Relaxed structures: TaSi2C3

Biaxial strain was applied to TaSi2C3 in the (001) plane. Positive strain is tensile. Indices refer to the conventional cell of the ordered crystal (Imm2). The atoms and the rest of the lattice relaxed, so that the only stress is the imposed one.

TaSi2C3 (Imm2), +1% biaxial strain in the (001) plane, relaxed in rev-vdW-DF2 (VASP):
{"group": "Imm2", "cell": {"a": 2.814, "b": 3.119, "c": 16.039}, "sites": [["C", "2a", 0, 0, 0.5859], ["C", "2a", 0, 0, 0.9417], ["C", "2b", 0, 0.5, 0.1393], ["Si", "2a", 0, 0, 0.214], ["Si", "2b", 0, 0.5, 0.5136], ["Ta", "2b", 0, 0.5, 0.8556]]}

TaSi2C3 (Imm2), +2% biaxial strain in the (001) plane, relaxed in rev-vdW-DF2 (VASP):
{"group": "Imm2", "cell": {"a": 2.842, "b": 3.15, "c": 15.935}, "sites": [["C", "2a", 0, 0, 0.5855], ["C", "2a", 0, 0, 0.9415], ["C", "2b", 0, 0.5, 0.1397], ["Si", "2a", 0, 0, 0.2137], ["Si", "2b", 0, 0.5, 0.5136], ["Ta", "2b", 0, 0.5, 0.856]]}

TaSi2C3 (Imm2), +3% biaxial strain in the (001) plane, relaxed in rev-vdW-DF2 (VASP):
{"group": "Imm2", "cell": {"a": 2.87, "b": 3.181, "c": 15.828}, "sites": [["C", "2a", 0, 0, 0.1401], ["C", "2b", 0, 0.5, 0.585], ["C", "2b", 0, 0.5, 0.9414], ["Si", "2a", 0, 0, 0.5137], ["Si", "2b", 0, 0.5, 0.2135], ["Ta", "2a", 0, 0, 0.8563]]}

TaSi2C3 (Imm2), +3% biaxial strain in the (001) plane, other dimensions held, relaxed in rev-vdW-DF2 (VASP):
{"group": "Imm2", "cell": {"a": 2.87, "b": 3.181, "c": 16.133}, "sites": [["C", "2a", 0, 0, 0.5852], ["C", "2a", 0, 0, 0.9416], ["C", "2b", 0, 0.5, 0.1396], ["Si", "2a", 0, 0, 0.2135], ["Si", "2b", 0, 0.5, 0.5135], ["Ta", "2b", 0, 0.5, 0.8566]]}
